LiMnInF6 (P321)

The starting structure is that of LiMnGaF6 (P321), with Ga replaced by In.

Method
VASP relaxed the atoms and the lattice in PBE+U, with PBE PAW potentials (Li_sv, F, Mn_pv, In_d), a 520 eV cutoff, Gaussian smearing of 0.05 eV, U = 3.9 eV on Mn d and 3×3×5 k-points along the computed cell's own vectors. r2SCAN was run once at that geometry, with no U, from the same starting spins. The spins are collinear and spin–orbit coupling is left out, so no moment has an orbital part. An atom's moment is the part within a sphere round it, so the atoms' moments needn't add up to the cell's. In a test, such moments on V to Ni lay typically 0.2 to 0.4 μB from measured ordered moments. In a test, a search of spin orders like the one below ended with antiparallel spins for three in four known antiferromagnets, and with parallel ones for seven in eight ferromagnets.

Computing times, on virtual CPUs of a shared Intel Xeon server
Method | k-points | Work | Runs | Total CPU time
PBE+U (VASP) | 3×3×5 | 1 cell of 27 atoms, relaxed | 3 | 2.4 h
r2SCAN (VASP) | 3×3×5 | 1 cell of 27 atoms, fixed geometry | 1 | 1.9 h
A total includes any relaxation, mostly from another method's geometry, and further runs for band edges, spin states, other properties or references, whose cells and meshes can differ.

The PBE+U formation energy is against the pure elements, each relaxed by the same method but with no U on Mn. It includes the fitted corrections of Wang et al. (2021) that the Materials Project uses: −0.462 eV for each F and −1.668 eV for each Mn. In a test on known compounds, such values lay typically 0.05 eV per atom from measured enthalpies, and over 0.18 in one case of ten. It doesn't show whether the crystal is stable against other compounds.

Structure
The crystal is trigonal, P321 (No. 150), with a = 9.172 Å, c = 4.846 Å. These and the sites are of the conventional cell, and the computed one has 27 atoms.

Element | Site | Position | Spin moment in PBE+U (μB) | Spin moment in r2SCAN (μB)
Li | 3f | 0, 0.2964, 1/2 | 0.00 | 0.00
F | 6g | 0.2241, 0.1205, 0.2334 | 0.02 | 0.02
F | 6g | 0.5391, 0.1118, 0.2617 | 0.02 | 0.03
F | 6g | 0.2256, 0.4421, 0.2691 | 0.02 | 0.02
Mn | 3e | 0, 0.6408, 0 | 4.69 | 4.64
In | 1a | 0, 0, 0 | 0.00 | 0.00
In | 2d | 2/3, 1/3, 0.4992 | 0.01 | 0.02

Results
Net spin moment of the 27-atom cell: PBE+U gives 15.00 μB, r2SCAN gives 14.99 μB
Formation energy: PBE+U gives −2.963 eV/atom
Volume: PBE+U gives 13.08 Å³ per atom

In PBE+U the state given has parallel spins, and a gap at the computed k-points. Its spins started with sizes of 5 μB on Mn. The crystal was first relaxed from a start with parallel spins, and one other pattern of signs was then tried at that geometry. The first state is the one given. The other had antiparallel spins that don't cancel, with a net moment of 5.00 μB for this cell, and lay within 1 meV per atom of Mn of it, above or below. So small a difference leaves the true order open. The relaxation kept the symmetry of the atoms and their starting spins. Any distortions of under 0.02 Å were then averaged out.

Experiment
The measured lattice constant a is 8.847 Å (Gaile et al., 1977), while PBE+U gives 9.172 Å. The measured lattice constant c is 4.78 Å (Gaile et al., 1977), while PBE+U gives 4.846 Å.